Relaxed structures: AlInN2

In AlInN2, every In atom was replaced by P or Ga. Each began in the structure of AlInN2, and the atoms and the lattice relaxed within its symmetry.

AlPN2 (Pmma), unstable to distortion according to a learned potential, relaxed in rev-vdW-DF2 (Quantum ESPRESSO):
{"group": "Pmma", "cell": {"a": 5.723, "b": 3.33, "c": 4.965}, "sites": [["Al", "2e", 0.25, 0, 0.972], ["N", "2e", 0.25, 0, 0.6001], ["N", "2f", 0.25, 0.5, 0.1399], ["P", "2f", 0.25, 0.5, 0.4795]]}

AlGaN2 (Pmma), unstable to distortion according to a learned potential, relaxed in rev-vdW-DF2 (Quantum ESPRESSO):
{"group": "Pmma", "cell": {"a": 7.088, "b": 3.153, "c": 5.514}, "sites": [["Al", "2e", 0.25, 0, 0.9503], ["Ga", "2f", 0.25, 0.5, 0.4474], ["N", "2e", 0.25, 0, 0.6234], ["N", "2f", 0.25, 0.5, 0.1114]]}

AlGaN2 (Pmma), held on the lattice of AlInN2, relaxed in rev-vdW-DF2 (Quantum ESPRESSO):
{"group": "Pmma", "cell": {"a": 7.003, "b": 3.281, "c": 5.906}, "sites": [["Al", "2e", 0.25, 0, 0.9429], ["Ga", "2f", 0.25, 0.5, 0.4407], ["N", "2e", 0.25, 0, 0.6196], ["N", "2f", 0.25, 0.5, 0.1066]]}
